Relaxed structures: Ga3P2Sb

In Ga3P2Sb, a fraction x of the Ga atoms was replaced by In. Every composition used one cell of 12 atoms with 6 of these sites, and the atoms and the lattice relaxed.

Ga3P2Sb (Cm), relaxed in r2SCAN (VASP):
{"group": "Cm", "cell": {"a": 14.92, "b": 3.999, "c": 9.556, "beta": 105.87}, "sites": [["Ga", "2a", 0.0586, 0, 0.6325], ["Ga", "2a", 0.1206, 0, 0.2373], ["Ga", "2a", 0.2319, 0.5, 0.9294], ["Ga", "2a", 0.2785, 0.5, 0.5549], ["Ga", "2a", 0.3732, 0, 0.2654], ["Ga", "2a", 0.437, 0, 0.8813], ["P", "2a", 0.1552, 0.5, 0.6791], ["P", "2a", 0.2653, 0, 0.4102], ["P", "2a", 0.319, 0, 0.005], ["P", "2a", 0.4273, 0.5, 0.7368], ["Sb", "2a", 0.1027, 0.5, 0.0644], ["Sb", "2a", 0.4825, 0.5, 0.3517]]}

Ga3P2Sb (Cm), relaxed in PBEsol (VASP):
{"group": "Cm", "cell": {"a": 14.866, "b": 3.987, "c": 9.522, "beta": 105.84}, "sites": [["Ga", "2a", 0.0585, 0, 0.6333], ["Ga", "2a", 0.1206, 0, 0.2376], ["Ga", "2a", 0.2322, 0.5, 0.9283], ["Ga", "2a", 0.2788, 0.5, 0.5549], ["Ga", "2a", 0.3727, 0, 0.2648], ["Ga", "2a", 0.4372, 0, 0.8818], ["P", "2a", 0.1549, 0.5, 0.6782], ["P", "2a", 0.2656, 0, 0.4106], ["P", "2a", 0.3189, 0, 0.0049], ["P", "2a", 0.4272, 0.5, 0.7374], ["Sb", "2a", 0.1032, 0.5, 0.0642], ["Sb", "2a", 0.4823, 0.5, 0.352]]}

InGa2P2Sb (Cm), relaxed in r2SCAN (VASP):
{"group": "Cm", "cell": {"a": 15.396, "b": 4.085, "c": 9.752, "beta": 105.7}, "sites": [["Ga", "2a", 0.235, 0.5, 0.9289], ["Ga", "2a", 0.2829, 0.5, 0.557], ["Ga", "2a", 0.3712, 0, 0.2655], ["Ga", "2a", 0.4319, 0, 0.8835], ["In", "2a", 0.0597, 0, 0.6378], ["In", "2a", 0.12, 0, 0.2339], ["P", "2a", 0.1662, 0.5, 0.6822], ["P", "2a", 0.2715, 0, 0.4173], ["P", "2a", 0.3179, 0, 0.009], ["P", "2a", 0.4213, 0.5, 0.744], ["Sb", "2a", 0.0996, 0.5, 0.0426], ["Sb", "2a", 0.4747, 0.5, 0.3463]]}

InGa2P2Sb (Cm), relaxed in PBEsol (VASP):
{"group": "Cm", "cell": {"a": 15.327, "b": 4.069, "c": 9.711, "beta": 105.69}, "sites": [["Ga", "2a", 0.2356, 0.5, 0.9283], ["Ga", "2a", 0.2827, 0.5, 0.5561], ["Ga", "2a", 0.3711, 0, 0.2654], ["Ga", "2a", 0.4318, 0, 0.8837], ["In", "2a", 0.0596, 0, 0.6393], ["In", "2a", 0.12, 0, 0.2337], ["P", "2a", 0.166, 0.5, 0.6815], ["P", "2a", 0.2715, 0, 0.4172], ["P", "2a", 0.3179, 0, 0.0094], ["P", "2a", 0.421, 0.5, 0.7443], ["Sb", "2a", 0.0997, 0.5, 0.0418], ["Sb", "2a", 0.475, 0.5, 0.3473]]}

In3Ga3P4Sb2 (Cm), relaxed in r2SCAN (VASP):
{"group": "Cm", "cell": {"a": 15.535, "b": 4.149, "c": 9.923, "beta": 106.11}, "sites": [["Ga", "2a", 0.1249, 0, 0.2353], ["Ga", "2a", 0.2299, 0.5, 0.9303], ["Ga", "2a", 0.2765, 0.5, 0.5575], ["In", "2a", 0.0616, 0, 0.6297], ["In", "2a", 0.3704, 0, 0.2681], ["In", "2a", 0.4356, 0, 0.8822], ["P", "2a", 0.1641, 0.5, 0.6869], ["P", "2a", 0.2597, 0, 0.4192], ["P", "2a", 0.3095, 0, 0.0006], ["P", "2a", 0.422, 0.5, 0.7252], ["Sb", "2a", 0.1087, 0.5, 0.0707], ["Sb", "2a", 0.4892, 0.5, 0.3421]]}

In3Ga3P4Sb2 (Cm), relaxed in PBEsol (VASP):
{"group": "Cm", "cell": {"a": 15.465, "b": 4.132, "c": 9.883, "beta": 106.09}, "sites": [["Ga", "2a", 0.1251, 0, 0.2355], ["Ga", "2a", 0.23, 0.5, 0.9296], ["Ga", "2a", 0.2767, 0.5, 0.5572], ["In", "2a", 0.0615, 0, 0.6301], ["In", "2a", 0.3699, 0, 0.268], ["In", "2a", 0.4357, 0, 0.8828], ["P", "2a", 0.1639, 0.5, 0.686], ["P", "2a", 0.2599, 0, 0.4198], ["P", "2a", 0.3093, 0, 0.0007], ["P", "2a", 0.4222, 0.5, 0.7258], ["Sb", "2a", 0.1089, 0.5, 0.0704], ["Sb", "2a", 0.489, 0.5, 0.3421]]}

In5GaP4Sb2 (Cm), relaxed in PBEsol (VASP):
{"group": "Cm", "cell": {"a": 15.825, "b": 4.233, "c": 10.137, "beta": 105.88}, "sites": [["Ga", "2a", 0.2306, 0.5, 0.928], ["In", "2a", 0.061, 0, 0.6377], ["In", "2a", 0.12, 0, 0.2322], ["In", "2a", 0.2791, 0.5, 0.5573], ["In", "2a", 0.3719, 0, 0.2609], ["In", "2a", 0.436, 0, 0.8845], ["P", "2a", 0.1595, 0.5, 0.6906], ["P", "2a", 0.2655, 0, 0.4114], ["P", "2a", 0.3096, 0, 0.9977], ["P", "2a", 0.4279, 0.5, 0.7386], ["Sb", "2a", 0.1068, 0.5, 0.0559], ["Sb", "2a", 0.4839, 0.5, 0.353]]}

In3P2Sb (Cm), relaxed in PBEsol (VASP):
{"group": "Cm", "cell": {"a": 15.975, "b": 4.294, "c": 10.25, "beta": 105.7}, "sites": [["In", "2a", 0.0585, 0, 0.6331], ["In", "2a", 0.119, 0, 0.2364], ["In", "2a", 0.232, 0.5, 0.9285], ["In", "2a", 0.2788, 0.5, 0.5546], ["In", "2a", 0.3737, 0, 0.2653], ["In", "2a", 0.4384, 0, 0.8823], ["P", "2a", 0.1546, 0.5, 0.677], ["P", "2a", 0.2653, 0, 0.4106], ["P", "2a", 0.3192, 0, 0.0054], ["P", "2a", 0.4272, 0.5, 0.7374], ["Sb", "2a", 0.1031, 0.5, 0.0638], ["Sb", "2a", 0.4823, 0.5, 0.3537]]}
